Monoclinic TiNb5C5 from first principles

This crystal was derived from HfNb5C5 (Cm; itself made from Nb6C5 by substitution) by replacing Hf by Ti.

How was it computed?
We optimised the atoms and lattice with plane-wave PBE in VASP, keeping the symmetry. For comparison we relaxed it with the machine-learned potential PET-OMat-S.

Computing times, on virtual CPUs of a shared server
Method | k-points | One run
PBE (VASP) | 7×7×6 | 3.2 min on 4 CPUs
PET-OMat-S | n/a | under 1 s on 1 CPU
One run is the wall time to compute the 11-atom cell from scratch, at fixed geometry with those k-points, plus any analysis of its bands, orbitals and charges, which differs between methods.

The density of states is a broadened average over interpolated bands, and can be 20% or more from the value at the Fermi level itself. The formation energy's elemental references include diamond-cubic C.

Where are the atoms?
The crystal is monoclinic (Cm). Its primitive cell in extended XYZ format, in Å:
11
Lattice="2.7368 -4.7097 -0.0002 2.7368 4.7097 -0.0002 -1.8391 0 5.1473" pbc="T T T"
C 1.804 0 2.582
C 0.886 -1.541 5.136
C 0.886 1.541 5.136
C 1.824 -3.152 2.588
C 1.824 3.152 2.588
Nb 3.548 0 1.359
Nb 2.675 1.668 3.844
Nb 0.96 1.658 1.301
Nb 0.96 -1.658 1.301
Nb 2.675 -1.668 3.844
Ti 0.109 0 3.776

What is known of its stability?
At 0 K, PET-OMat-S finds no imaginary vibration at the zone centre.

What does the calculation predict?
Method | Formation energy (eV/atom) | Volume per atom (Å³) | Bulk modulus (GPa) | Density of states within 0.4 eV of E_F (states/eV per atom)
PBE | −0.750 | 12.06 | n/a | 0.30
PET-OMat-S | −0.652 | 12.22 | 228 | n/a

It has no band gap in PBE, and the states at the Fermi level are mainly Nb d.